Crystal record: LiBa2PtO6 (P4/mmm)

LiBa2PtO6 was modelled from LiBa2PtO6 (Fm-3m) by rearranging the Li and Pt atoms into a pattern of space group P4/mmm.

We optimised the atoms and lattice with plane-wave r2SCAN in VASP, keeping the symmetry. For comparison we relaxed it with PBEsol (VASP) and the machine-learned potential SevenNet-0.

Computing times, on virtual CPUs of a shared Intel Xeon server
Method | k-points | One run
r2SCAN (VASP) | 8×8×4 | 3.9 min on 2 CPUs
PBEsol (VASP) | 8×8×4 | 4.3 min on 1 CPU
v2-sregTM (VASP) | 8×8×4 | 6.7 min on 1 CPU
SevenNet-0 | n/a | under 1 s on 1 CPU
One run is the wall time to compute the 10-atom cell from scratch, at fixed geometry with those k-points, plus any analysis of its bands, orbitals and charges, which differs between methods.

The density of states is a broadened average over interpolated bands, and can be 20% or more from the value at the Fermi level itself.

data_LiBa2PtO6
_symmetry_space_group_name_H-M 'P4/mmm'
_symmetry_Int_Tables_number 123
_cell_length_a 3.947
_cell_length_b 3.947
_cell_length_c 8.564
_cell_angle_alpha 90
_cell_angle_beta 90
_cell_angle_gamma 90
loop_
_atom_site_label
_atom_site_fract_x
_atom_site_fract_y
_atom_site_fract_z
Li1 0 0 0
Pt1 0 0 0.5
O1 0 0 0.2738
O2 0 0.5 0.5
O3 0 0.5 0
Ba1 0.5 0.5 0.2269

Method | Formation energy (eV/atom) | Volume per atom (Å³) | Bulk modulus (GPa) | Density of states at E_F (states/eV per atom)
r2SCAN | −1.568 | 13.34 | n/a | 0.98
PBEsol | −1.507 | 13.02 | n/a | 1.02
SevenNet-0 | −1.439 | 13.84 | 95 | n/a

It has no band gap in r2SCAN, and the states at the Fermi level are mainly O p and Pt d. The hybrid HSE06 in the program VASP has no result, as it failed a test of convergence.

At 0 K, SevenNet-0 finds it unstable, with imaginary vibration in a supercell of 40 atoms (down to 168i cm⁻¹).